NaAgRuCl6 (P312)

This crystal was modelled from KAgRuCl6 (P312) by replacing K by Na.

Method
The geometry is from r2SCAN (VASP, 450 eV cutoff) under symmetry constraints. Values from PBEsol (VASP) and the machine-learned potential MACE-MPA-0 follow a separate relaxation.

Computing times, on virtual CPUs of a shared Intel Xeon server
Method | k-points | One run
r2SCAN (VASP) | 5×5×4 | not given
r2SCAN (GPAW) | 5×5×4 | 12 min on 8 CPUs
PBEsol (VASP) | 5×5×4 | not given
HLE17 (VASP) | 5×5×4 | not given
CAM-B3LYP (VASP) | 3×3×2 | not given
HSE06 (Quantum ESPRESSO) | 3×3×2 | not given
MACE-MPA-0 | n/a | under 1 s on 1 CPU
PBEsol+DMFT (w2dynamics) | 6×6×6 | not given
One run is the wall time to compute the 9-atom cell from scratch, at fixed geometry with those k-points, plus any analysis of its bands, orbitals and charges, which differs between methods. DMFT's k-points and times are for primitive cells, which can have fewer atoms, and one run covers its bands and all the iterations of its loop.

The spins were started parallel, and another order may lie lower. A review of the runs doubts the band gap from HSE06 (Quantum ESPRESSO), as the run may have ended in a false, metastable or unconverged electronic or spin state.

Structure
data_NaAgRuCl6
_symmetry_space_group_name_H-M 'P312'
_symmetry_Int_Tables_number 149
_cell_length_a 6.557
_cell_length_b 6.557
_cell_length_c 5.861
_cell_angle_alpha 90
_cell_angle_beta 90
_cell_angle_gamma 120
loop_
_atom_site_label
_atom_site_fract_x
_atom_site_fract_y
_atom_site_fract_z
Cl1 0.663 0.0387 0.2714
Na1 0 0 0
Ru1 0.6667 0.3333 0.5
Ag1 0.3333 0.6667 0.5

Na has 6 Cl at 2.84 Å; Ag has 6 Cl at 2.67 Å; Ru has 6 Cl at 2.34 Å.

Stability
At 0 K, MACE-MPA-0 finds no imaginary vibration in a supercell of 72 atoms.

Properties
Property | r2SCAN | PBEsol | MACE-MPA-0
Formation energy (eV/atom) | −0.984 | −0.809 | −0.892
Spin moment per atom (μB) | 0.22 | 0.22 | n/a
Volume per atom (Å³) | 24.25 | 23.67 | 26.51
Bulk modulus (GPa) | n/a | n/a | 14

It has no band gap in r2SCAN. Dynamical mean-field theory (PBEsol+DMFT in w2dynamics; U = 4.8 eV and J = 0.62 eV on Ru d; a static U of 4 eV on Cl p) describes the paramagnet at 600 K. Such results depend on U and J, and a gap is typically 0.6 eV off. The paramagnet is an insulator, whose states are 37% Ru d just below the gap and 79% just above. It has a gap of about 0.3 eV and unscreened d moments of up to 1.7 μB.